Relaxed structures: TiCo2Al

In TiCo2Al, one Ti atom in 8 was replaced by Sr, Y or Re. All runs used one cell of 32 atoms, in which the atoms and the lattice relaxed.

Sr substituting for Ti in TiCo2Al (Fm-3m), 1 in 8, spin-polarized, relaxed in r2SCAN:
{"group": "Fm-3m", "cell": {"a": 11.724}, "sites": [["Al", "8c", 0.25, 0.25, 0.25], ["Al", "24e", 0, 0, 0.2553], ["Co", "32f", 0.1246, 0.1246, 0.3754], ["Co", "32f", 0.1322, 0.1322, 0.1322], ["Sr", "4a", 0, 0, 0], ["Ti", "4b", 0, 0, 0.5], ["Ti", "24d", 0, 0.25, 0.25]]}

Sr substituting for Ti in TiCo2Al (Fm-3m), 1 in 8, spin-polarized, relaxed in PBEsol:
{"group": "Fm-3m", "cell": {"a": 11.641}, "sites": [["Al", "8c", 0.25, 0.25, 0.25], ["Al", "24e", 0, 0, 0.2548], ["Co", "32f", 0.1245, 0.1245, 0.3755], ["Co", "32f", 0.1321, 0.1321, 0.1321], ["Sr", "4a", 0, 0, 0], ["Ti", "4b", 0, 0, 0.5], ["Ti", "24d", 0, 0.25, 0.25]]}

Sr substituting for Ti in TiCo2Al (Fm-3m), 1 in 8, spin-polarized, relaxed in r2SCAN+rVV10:
{"group": "Fm-3m", "cell": {"a": 11.692}, "sites": [["Al", "8c", 0.25, 0.25, 0.25], ["Al", "24e", 0, 0, 0.2551], ["Co", "32f", 0.1246, 0.1246, 0.3754], ["Co", "32f", 0.1321, 0.1321, 0.1321], ["Sr", "4a", 0, 0, 0], ["Ti", "4b", 0, 0, 0.5], ["Ti", "24d", 0, 0.25, 0.25]]}

Y substituting for Ti in TiCo2Al (Fm-3m), 1 in 8, spin-polarized, relaxed in r2SCAN:
{"group": "Fm-3m", "cell": {"a": 11.697}, "sites": [["Al", "8c", 0.25, 0.25, 0.25], ["Al", "24e", 0, 0, 0.2539], ["Co", "32f", 0.1249, 0.1249, 0.3751], ["Co", "32f", 0.1303, 0.1303, 0.1303], ["Ti", "4b", 0, 0, 0.5], ["Ti", "24d", 0, 0.25, 0.25], ["Y", "4a", 0, 0, 0]]}

Y substituting for Ti in TiCo2Al (Fm-3m), 1 in 8, spin-polarized, relaxed in PBEsol:
{"group": "Fm-3m", "cell": {"a": 11.618}, "sites": [["Al", "8c", 0.25, 0.25, 0.25], ["Al", "24e", 0, 0, 0.2537], ["Co", "32f", 0.1249, 0.1249, 0.3751], ["Co", "32f", 0.1303, 0.1303, 0.1303], ["Ti", "4b", 0, 0, 0.5], ["Ti", "24d", 0, 0.25, 0.25], ["Y", "4a", 0, 0, 0]]}

Y substituting for Ti in TiCo2Al (Fm-3m), 1 in 8, spin-polarized, relaxed in r2SCAN+rVV10:
{"group": "Fm-3m", "cell": {"a": 11.667}, "sites": [["Al", "8c", 0.25, 0.25, 0.25], ["Al", "24e", 0, 0, 0.2538], ["Co", "32f", 0.1249, 0.1249, 0.3751], ["Co", "32f", 0.1302, 0.1302, 0.1302], ["Ti", "4b", 0, 0, 0.5], ["Ti", "24d", 0, 0.25, 0.25], ["Y", "4a", 0, 0, 0]]}

Re substituting for Ti in TiCo2Al (Fm-3m), 1 in 8, spin-polarized, relaxed in r2SCAN:
{"group": "Fm-3m", "cell": {"a": 11.617}, "sites": [["Al", "8c", 0.25, 0.25, 0.25], ["Al", "24e", 0, 0, 0.2495], ["Co", "32f", 0.1241, 0.1241, 0.1241], ["Co", "32f", 0.1246, 0.1246, 0.3754], ["Re", "4a", 0, 0, 0], ["Ti", "4b", 0, 0, 0.5], ["Ti", "24d", 0, 0.25, 0.25]]}

Re substituting for Ti in TiCo2Al (Fm-3m), 1 in 8, spin-polarized, relaxed in PBEsol:
{"group": "Fm-3m", "cell": {"a": 11.542}, "sites": [["Al", "8c", 0.25, 0.25, 0.25], ["Al", "24e", 0, 0, 0.2497], ["Co", "32f", 0.1243, 0.1243, 0.1243], ["Co", "32f", 0.1247, 0.1247, 0.3753], ["Re", "4a", 0, 0, 0], ["Ti", "4b", 0, 0, 0.5], ["Ti", "24d", 0, 0.25, 0.25]]}

Re substituting for Ti in TiCo2Al (Fm-3m), 1 in 8, spin-polarized, relaxed in r2SCAN+rVV10:
{"group": "Fm-3m", "cell": {"a": 11.588}, "sites": [["Al", "8c", 0.25, 0.25, 0.25], ["Al", "24e", 0, 0, 0.2496], ["Co", "32f", 0.1242, 0.1242, 0.1242], ["Co", "32f", 0.1246, 0.1246, 0.3754], ["Re", "4a", 0, 0, 0], ["Ti", "4b", 0, 0, 0.5], ["Ti", "24d", 0, 0.25, 0.25]]}
